Relaxed structures: Co3Ag2Cu2

Films of Co3Ag2Cu2 with (100) faces were cut to different thicknesses. Each has the bulk's composition, and bare surfaces. The in-plane lattice was held at the bulk's, and all atoms relaxed.

Co3Ag2Cu2 (I4mm), spin-polarized, relaxed in PBEsol:
{"group": "I4mm", "cell": {"a": 2.639, "c": 25.224}, "sites": [["Ag", "2a", 0, 0, 0.2892], ["Ag", "2a", 0, 0, 0.5686], ["Co", "2a", 0, 0, 0.1469], ["Co", "2a", 0, 0, 0.4249], ["Co", "2a", 0, 0, 0.8684], ["Cu", "2a", 0, 0, 0.7111], ["Cu", "2a", 0, 0, 0.9909]]}

The (100) surface of Co3Ag2Cu2 (I4mm), 4.0 Å film, spin-polarized, relaxed in PBEsol:
21
Lattice="25.2245 0 0 0 2.639 0 0 0 15.64" pbc="T T F"
Ag 1.724 1.319 5.948
Ag 20.35 1.319 6.445
Cu 4.635 1.319 6.607
Cu 12.247 1.319 6.637
Co 8.9 1.319 6.745
Co 23.859 1.319 6.705
Co 16.552 1.319 6.788
Cu 0.418 0 7.82
Co 3.002 0 7.82
Ag 6.714 0 7.82
Co 10.527 0 7.82
Ag 14.341 0 7.82
Cu 18.422 0 7.82
Co 22.287 0 7.82
Co 8.9 1.319 8.895
Co 16.552 1.319 8.852
Co 23.859 1.319 8.935
Cu 4.635 1.319 9.033
Cu 12.247 1.319 9.003
Ag 20.35 1.319 9.195
Ag 1.724 1.319 9.692

The (100) surface of Co3Ag2Cu2 (I4mm), 5.3 Å film, spin-polarized, relaxed in PBEsol:
28
Lattice="25.2245 0 0 0 2.639 0 0 0 16.96" pbc="T T F"
Ag 19.911 1.319 6.227
Co 17.216 1.319 6.418
Ag 14.875 0 6.586
Cu 4.736 1.319 6.748
Co 9.447 1.319 6.714
Co 22.535 1.319 6.712
Ag 7.09 0 6.835
Cu 24.599 0 7.064
Ag 1.686 1.319 7.511
Cu 12.753 1.319 7.527
Co 10.752 0 8.143
Cu 18.568 0 8.069
Co 21.228 0 8.2
Co 16.398 1.319 8.418
Co 3.785 0 8.542
Co 8.616 1.319 8.76
Co 23.364 1.319 8.817
Cu 5.956 1.319 8.891
Cu 0.141 0 9.433
Ag 14.298 0 9.449
Cu 11.987 1.319 9.896
Ag 19.703 1.319 10.125
Co 9.923 0 10.248
Cu 17.348 0 10.212
Co 22.06 0 10.246
Ag 2.263 1.319 10.374
Co 4.604 0 10.542
Ag 7.299 0 10.733

The (100) surface of Co3Ag2Cu2 (I4mm), 6.6 Å film, spin-polarized, relaxed in PBEsol:
35
Lattice="25.2245 0 0 0 2.639 0 0 0 18.2801" pbc="T T F"
Ag 1.949 1.319 6.323
Ag 20.5 1.319 6.27
Cu 4.912 1.319 6.635
Cu 12.041 1.319 6.639
Co 23.267 1.319 6.577
Co 9.171 1.319 6.72
Co 16.357 1.319 7.18
Cu 18.416 0 7.307
Cu 25.091 0 7.43
Ag 7.036 0 7.582
Ag 14.151 0 7.628
Co 3.47 0 8.028
Co 10.55 0 7.976
Co 22.045 0 7.981
Ag 1.38 1.319 9.14
Cu 5.272 1.319 9.14
Co 8.919 1.319 9.14
Cu 12.346 1.319 9.14
Co 17.226 1.319 9.14
Ag 19.941 1.319 9.14
Co 23.66 1.319 9.14
Co 3.47 0 10.252
Co 10.55 0 10.305
Co 22.045 0 10.299
Ag 7.036 0 10.698
Ag 14.151 0 10.652
Cu 25.091 0 10.85
Cu 18.416 0 10.973
Co 16.357 1.319 11.1
Cu 4.912 1.319 11.645
Co 9.171 1.319 11.56
Cu 12.041 1.319 11.641
Co 23.267 1.319 11.703
Ag 1.949 1.319 11.957
Ag 20.5 1.319 12.01
